Relaxed structures: Pt4AlTlP3I3

A uniaxial stress strained Pt4AlTlP3I3 along [0001]. Positive strain is tensile. Indices refer to the conventional cell of the ordered crystal (P3m1). The atoms and the rest of the lattice relaxed, so that the only stress is the imposed one.

Pt4AlTlP3I3 (P3m1), -1.5% uniaxial strain along [0001], relaxed in PBEsol (VASP):
{"group": "P3m1", "cell": {"a": 7.369, "c": 5.429}, "sites": [["Al", "1a", 0, 0, 0.7581], ["I", "3d", 0.1663, 0.3326, 0.2754], ["P", "3d", 0.5067, 0.0134, 0.7457], ["Pt", "1b", "1/3", "2/3", 0.9205], ["Pt", "3d", 0.3553, 0.1777, 0.9628], ["Tl", "1c", "2/3", "1/3", 0.3698]]}

Pt4AlTlP3I3 (P3m1), -3% uniaxial strain along [0001], relaxed in PBEsol (VASP):
{"group": "P3m1", "cell": {"a": 7.402, "c": 5.346}, "sites": [["Al", "1a", 0, 0, 0.7534], ["I", "3d", 0.1661, 0.3322, 0.2762], ["P", "3d", 0.5066, 0.0132, 0.7456], ["Pt", "1b", "1/3", "2/3", 0.9243], ["Pt", "3d", 0.3539, 0.177, 0.9628], ["Tl", "1c", "2/3", "1/3", 0.3685]]}

Pt4AlTlP3I3 (P3m1), -4.5% uniaxial strain along [0001], relaxed in PBEsol (VASP):
{"group": "P3m1", "cell": {"a": 7.437, "c": 5.264}, "sites": [["Al", "1a", 0, 0, 0.7497], ["I", "3d", 0.1658, 0.3317, 0.2768], ["P", "3d", 0.5065, 0.013, 0.7454], ["Pt", "1b", "1/3", "2/3", 0.9279], ["Pt", "3d", 0.3527, 0.1764, 0.9628], ["Tl", "1c", "2/3", "1/3", 0.3673]]}

Pt4AlTlP3I3 (P3m1), -4.5% uniaxial strain along [0001], other dimensions held, relaxed in PBEsol (VASP):
{"group": "P3m1", "cell": {"a": 7.339, "c": 5.264}, "sites": [["Al", "1a", 0, 0, 0.7431], ["I", "3d", 0.1661, 0.3322, 0.2839], ["P", "3d", 0.5064, 0.0129, 0.7419], ["Pt", "1b", "1/3", "2/3", 0.9241], ["Pt", "3d", 0.3521, 0.1761, 0.9633], ["Tl", "1c", "2/3", "1/3", 0.366]]}
